Computed properties of KLaSiCO6 (Pmn21)

This crystal was built from KLaC2O6 (Pmn21; itself made from BaCO3 by substitution) by replacing 50% of the C by Si in an ordered pattern.

We optimised the atoms and lattice with plane-wave PBEsol in VASP, keeping the symmetry. We then ran r2SCAN (Quantum ESPRESSO) on the result. For comparison we relaxed it with the machine-learned potential SevenNet-0.

Computing times, on virtual CPUs of a shared server
Method | k-points | One run
PBEsol (VASP) | 4×3×3 | not given
r2SCAN (Quantum ESPRESSO) | 4×3×3 | 7.9 min on 12 CPUs
SevenNet-0 | n/a | under 1 s on 1 CPU
One run is the wall time to compute the 20-atom cell from scratch, at fixed geometry with those k-points, plus any analysis of its bands, orbitals and charges, which differs between methods.

The formation energy's elemental references include diamond-cubic C.

Property | Method and value
Band gap (eV) | PBEsol gives 3.74, r2SCAN gives 4.42
Formation energy (eV/atom) | PBEsol gives −2.416, SevenNet-0 gives −2.394
Volume per atom (Å³) | PBEsol gives 14.72, SevenNet-0 gives 15.74
Harmonic-mean electron mass (m_e) | PBEsol gives 0.603
Harmonic-mean hole mass (m_e) | PBEsol gives 1.84

In PBEsol the gap is indirect; the valence edge is mainly O p; the conduction edge is mainly O s and O p. The hybrid HSE06@PBE in the program GPAW has no result, as it didn't converge within the allowed steps.

At 0 K, SevenNet-0 finds it unstable, with imaginary vibration at the zone centre (down to 38i cm⁻¹).

data_KLaSiCO6
_symmetry_space_group_name_H-M 'Pmn21'
_symmetry_Int_Tables_number 31
_cell_length_a 5.458
_cell_length_b 6.366
_cell_length_c 8.473
_cell_angle_alpha 90
_cell_angle_beta 90
_cell_angle_gamma 90
loop_
_atom_site_label
_atom_site_fract_x
_atom_site_fract_y
_atom_site_fract_z
C1 0 0.1312 0.2646
Si1 0 0.7018 0.2369
O1 0.2481 0.6896 0.3316
O2 0.2057 0.1324 0.1851
O3 0 0.1117 0.415
O4 0 0.7033 0.0508
K1 0 0.5105 0.5896
La1 0 0.0241 0.9096

La has 3 O at 2.37 to 2.38 Å; C has 3 O at 1.28 to 1.31 Å.